Relaxed structures: Pd4SiGe3

Hydrostatic pressure was applied to Pd4SiGe3. The atoms and the lattice relaxed at each pressure.

Pd4SiGe3 (P21/m), relaxed in r2SCAN:
{"group": "P2_1/m", "cell": {"a": 5.738, "b": 3.52, "c": 12.516, "beta": 90.11}, "sites": [["Ge", "2e", 0.185, 0.25, 0.2134], ["Ge", "2e", 0.3158, 0.75, 0.9625], ["Ge", "2e", 0.3173, 0.75, 0.4602], ["Pd", "2e", 0.0026, 0.75, 0.599], ["Pd", "2e", 0.0045, 0.25, 0.9017], ["Pd", "2e", 0.4845, 0.75, 0.6569], ["Pd", "2e", 0.4963, 0.25, 0.8423], ["Si", "2e", 0.1832, 0.25, 0.7119]]}

Pd4SiGe3 (P21/m), relaxed in r2SCAN+SOC:
{"group": "P2_1/m", "cell": {"a": 5.737, "b": 3.521, "c": 12.515, "beta": 90.11}, "sites": [["Ge", "2e", 0.185, 0.25, 0.2134], ["Ge", "2e", 0.3158, 0.75, 0.9625], ["Ge", "2e", 0.3172, 0.75, 0.4602], ["Pd", "2e", 0.0026, 0.75, 0.599], ["Pd", "2e", 0.0045, 0.25, 0.9017], ["Pd", "2e", 0.4847, 0.75, 0.6569], ["Pd", "2e", 0.4963, 0.25, 0.8423], ["Si", "2e", 0.1833, 0.25, 0.7119]]}

Pd4SiGe3 (P21/m), at 3 GPa, relaxed in r2SCAN:
{"group": "P2_1/m", "cell": {"a": 5.706, "b": 3.489, "c": 12.444, "beta": 90.12}, "sites": [["Ge", "2e", 0.1837, 0.25, 0.2137], ["Ge", "2e", 0.3171, 0.75, 0.9629], ["Ge", "2e", 0.3186, 0.75, 0.4604], ["Pd", "2e", 0.0013, 0.75, 0.5982], ["Pd", "2e", 0.0055, 0.25, 0.9023], ["Pd", "2e", 0.4835, 0.75, 0.6572], ["Pd", "2e", 0.4975, 0.25, 0.842], ["Si", "2e", 0.1817, 0.25, 0.7122]]}

Pd4SiGe3 (P21/m), at 3 GPa, relaxed in PBEsol:
{"group": "P2_1/m", "cell": {"a": 5.691, "b": 3.465, "c": 12.34, "beta": 90.11}, "sites": [["Ge", "2e", 0.1836, 0.25, 0.2133], ["Ge", "2e", 0.3174, 0.75, 0.9626], ["Ge", "2e", 0.3187, 0.75, 0.4597], ["Pd", "2e", 0.0004, 0.25, 0.4029], ["Pd", "2e", 0.0072, 0.25, 0.9032], ["Pd", "2e", 0.4816, 0.75, 0.6577], ["Pd", "2e", 0.4994, 0.25, 0.8415], ["Si", "2e", 0.1811, 0.25, 0.7118]]}

Pd4SiGe3 (P21/m), at 6 GPa, relaxed in r2SCAN:
{"group": "P2_1/m", "cell": {"a": 5.678, "b": 3.46, "c": 12.381, "beta": 90.12}, "sites": [["Ge", "2e", 0.1826, 0.25, 0.214], ["Ge", "2e", 0.3183, 0.75, 0.9632], ["Ge", "2e", 0.3197, 0.75, 0.4606], ["Pd", "2e", 0.0003, 0.75, 0.5976], ["Pd", "2e", 0.0064, 0.25, 0.9028], ["Pd", "2e", 0.4826, 0.75, 0.6575], ["Pd", "2e", 0.4985, 0.25, 0.8418], ["Si", "2e", 0.1802, 0.25, 0.7125]]}

Pd4SiGe3 (P21/m), at 6 GPa, relaxed in PBEsol:
{"group": "P2_1/m", "cell": {"a": 5.664, "b": 3.438, "c": 12.28, "beta": 90.11}, "sites": [["Ge", "2e", 0.1827, 0.25, 0.2136], ["Ge", "2e", 0.3184, 0.75, 0.9628], ["Ge", "2e", 0.3197, 0.75, 0.4599], ["Pd", "2e", 0.0013, 0.25, 0.4034], ["Pd", "2e", 0.008, 0.25, 0.9036], ["Pd", "2e", 0.4808, 0.75, 0.658], ["Pd", "2e", 0.4997, 0.75, 0.1587], ["Si", "2e", 0.1798, 0.25, 0.7121]]}

Pd4SiGe3 (P21/m), at 9 GPa, relaxed in r2SCAN:
{"group": "P2_1/m", "cell": {"a": 5.652, "b": 3.433, "c": 12.328, "beta": 90.12}, "sites": [["Ge", "2e", 0.1817, 0.25, 0.2143], ["Ge", "2e", 0.3192, 0.75, 0.9635], ["Ge", "2e", 0.3206, 0.75, 0.4609], ["Pd", "2e", 0.0006, 0.25, 0.4028], ["Pd", "2e", 0.0071, 0.25, 0.9032], ["Pd", "2e", 0.4818, 0.75, 0.6578], ["Pd", "2e", 0.4994, 0.25, 0.8416], ["Si", "2e", 0.1791, 0.25, 0.7128]]}

Pd4SiGe3 (P21/m), at 9 GPa, relaxed in PBEsol:
{"group": "P2_1/m", "cell": {"a": 5.642, "b": 3.41, "c": 12.231, "beta": 90.11}, "sites": [["Ge", "2e", 0.182, 0.25, 0.214], ["Ge", "2e", 0.3193, 0.75, 0.9632], ["Ge", "2e", 0.3206, 0.75, 0.4602], ["Pd", "2e", 0.0021, 0.25, 0.4038], ["Pd", "2e", 0.0086, 0.25, 0.9039], ["Pd", "2e", 0.48, 0.75, 0.6582], ["Pd", "2e", 0.499, 0.75, 0.1588], ["Si", "2e", 0.1787, 0.25, 0.7124]]}

Pd4SiGe3 (P21/m), at 12 GPa, relaxed in r2SCAN:
{"group": "P2_1/m", "cell": {"a": 5.63, "b": 3.406, "c": 12.28, "beta": 90.12}, "sites": [["Ge", "2e", 0.1809, 0.25, 0.2146], ["Ge", "2e", 0.3201, 0.75, 0.9638], ["Ge", "2e", 0.3215, 0.75, 0.4611], ["Pd", "2e", 0.0014, 0.25, 0.4033], ["Pd", "2e", 0.0078, 0.25, 0.9035], ["Pd", "2e", 0.4811, 0.75, 0.658], ["Pd", "2e", 0.4999, 0.75, 0.1586], ["Si", "2e", 0.178, 0.25, 0.7131]]}

Pd4SiGe3 (P21/m), at 12 GPa, relaxed in PBEsol:
{"group": "P2_1/m", "cell": {"a": 5.624, "b": 3.381, "c": 12.192, "beta": 90.11}, "sites": [["Ge", "2e", 0.1814, 0.25, 0.2144], ["Ge", "2e", 0.32, 0.75, 0.9637], ["Ge", "2e", 0.3213, 0.75, 0.4606], ["Pd", "2e", 0.0026, 0.25, 0.4041], ["Pd", "2e", 0.0091, 0.25, 0.9042], ["Pd", "2e", 0.4794, 0.75, 0.6583], ["Pd", "2e", 0.4985, 0.75, 0.159], ["Si", "2e", 0.1778, 0.25, 0.7129]]}

Pd4SiGe3 (P21/m), at 12 GPa, relaxed in r2SCAN+SOC:
{"group": "P2_1/m", "cell": {"a": 5.629, "b": 3.406, "c": 12.28, "beta": 90.12}, "sites": [["Ge", "2e", 0.1809, 0.25, 0.2146], ["Ge", "2e", 0.32, 0.75, 0.9638], ["Ge", "2e", 0.3215, 0.75, 0.4611], ["Pd", "2e", 0.0013, 0.25, 0.4033], ["Pd", "2e", 0.0077, 0.25, 0.9035], ["Pd", "2e", 0.4812, 0.75, 0.658], ["Pd", "2e", 0.5, 0.25, 0.8414], ["Si", "2e", 0.178, 0.25, 0.7131]]}
